Relaxed structures: Mo4S3Se3Te2

One point defect at a time was put into Mo4S3Se3Te2: Se vacancy (site 1 of 3); Te vacancy (site 2 of 2). The perfect cell has 24 atoms. Its lattice was held, and the atoms relaxed.

A neutral Se vacancy (site 1 of 3) in Mo4S3Se3Te2 (Pm), 24-atom cell, relaxed in PBE+D3(BJ) (VASP):
23
Lattice="-5.6677 3.2822 -0.0308 5.6677 3.2822 0.0308 -0.0752 -3.2822 -12.7668" pbc="T T T"
Te -3.876 -0.001 -11.447
Te 1.792 0.001 -11.416
Se -1.054 -1.641 -11.243
Se -1.049 1.641 -11.24
Mo 0.794 -1.641 -9.518
Mo -1.965 0.002 -9.535
Mo 3.702 -0.002 -9.505
Mo 0.797 1.641 -9.514
S -1.068 1.641 -8.018
S 4.595 1.641 -7.991
Se 1.766 -0.004 -7.858
Se 1.766 3.286 -7.858
Te -1.834 0.008 -4.997
Te -1.834 3.275 -4.997
Se 0.976 1.641 -4.747
Mo -3.788 3.25 -3.077
Mo -0.824 4.923 -3.071
Mo -0.893 1.641 -3.05
Mo 1.879 3.315 -3.047
S 1.017 1.641 -1.556
S 3.792 3.244 -1.576
S -1.875 3.321 -1.606
S 0.985 4.923 -1.541

A neutral Te vacancy (site 2 of 2) in Mo4S3Se3Te2 (Pm), 24-atom cell, relaxed in PBE+D3(BJ) (VASP):
23
Lattice="-5.6677 3.2822 -0.0308 5.6677 3.2822 0.0308 -0.0752 -3.2822 -12.7668" pbc="T T T"
Te -3.837 0 -11.429
Te 1.829 0 -11.388
Se -1.01 -1.644 -11.219
Se -1.01 1.644 -11.219
Mo 0.834 -1.646 -9.49
Mo -1.922 0 -9.517
Mo 3.746 0 -9.479
Mo 0.834 1.646 -9.49
S -1.03 1.637 -7.992
S 4.637 1.646 -7.961
Se 1.807 0 -7.843
Se 1.821 3.282 -7.833
Te -1.887 3.282 -5.019
Se 0.952 1.629 -4.777
Se -4.716 1.653 -4.808
Mo -0.962 1.578 -3.095
Mo -3.799 3.282 -3.101
Mo 1.921 3.282 -3.076
Mo -0.962 4.987 -3.095
S 0.909 1.678 -1.587
S -1.86 3.282 -1.635
S 3.758 3.282 -1.553
S 0.909 4.886 -1.587
